Relaxed structures: HCdOCl

In HCdOCl, one Cd atom in 8 was replaced by Al or Ag. All runs used one cell of 32 atoms, in which the atoms and the lattice relaxed.

HCdOCl (P63mc), relaxed in PBEsol (VASP):
{"group": "P6_3mc", "cell": {"a": 3.667, "c": 10.2}, "sites": [["Cd", "2b", "1/3", "2/3", 0.0076], ["Cl", "2b", "1/3", "2/3", 0.3426], ["H", "2a", 0, 0, 0.1834], ["O", "2a", 0, 0, 0.0868]]}

Al substituting for Cd in HCdOCl (P63mc), 1 in 8, relaxed in PBEsol (VASP):
{"group": "P3m1", "cell": {"a": 7.266, "c": 10.254}, "sites": [["Al", "1a", 0, 0, 0.5094], ["Cd", "1b", "1/3", "2/3", 0.9993], ["Cd", "3d", 0.0077, 0.5039, 0.4721], ["Cd", "3d", 0.3354, 0.1677, 0.9925], ["Cl", "1a", 0, 0, 0.1575], ["Cl", "1b", "1/3", "2/3", 0.638], ["Cl", "3d", 0.308, 0.154, 0.652], ["Cl", "3d", 0.5003, 0.0007, 0.1654], ["H", "1c", "2/3", "1/3", 0.3149], ["H", "1c", "2/3", "1/3", 0.8136], ["H", "3d", 0.1222, 0.2444, 0.3252], ["H", "3d", 0.1665, 0.3329, 0.8185], ["O", "1c", "2/3", "1/3", 0.4113], ["O", "1c", "2/3", "1/3", 0.9094], ["O", "3d", 0.1315, 0.2629, 0.4209], ["O", "3d", 0.1676, 0.3352, 0.9146]]}

Ag substituting for Cd in HCdOCl (P63mc), 1 in 8, spin-polarized, relaxed in PBEsol (VASP):
{"group": "P3m1", "cell": {"a": 7.314, "c": 10.201}, "sites": [["Ag", "1a", 0, 0, 0.5174], ["Cd", "1b", "1/3", "2/3", 0.9949], ["Cd", "3d", 0.0011, 0.5005, 0.4852], ["Cd", "3d", 0.3334, 0.1667, 0.9916], ["Cl", "1a", 0, 0, 0.1571], ["Cl", "1b", "1/3", "2/3", 0.652], ["Cl", "3d", 0.3395, 0.1697, 0.657], ["Cl", "3d", 0.5005, 0.0009, 0.1575], ["H", "1c", "2/3", "1/3", 0.3125], ["H", "1c", "2/3", "1/3", 0.8156], ["H", "3d", 0.1512, 0.3023, 0.3202], ["H", "3d", 0.1683, 0.3366, 0.8158], ["O", "1c", "2/3", "1/3", 0.409], ["O", "1c", "2/3", "1/3", 0.9121], ["O", "3d", 0.1621, 0.3242, 0.4158], ["O", "3d", 0.1671, 0.3343, 0.9123]]}
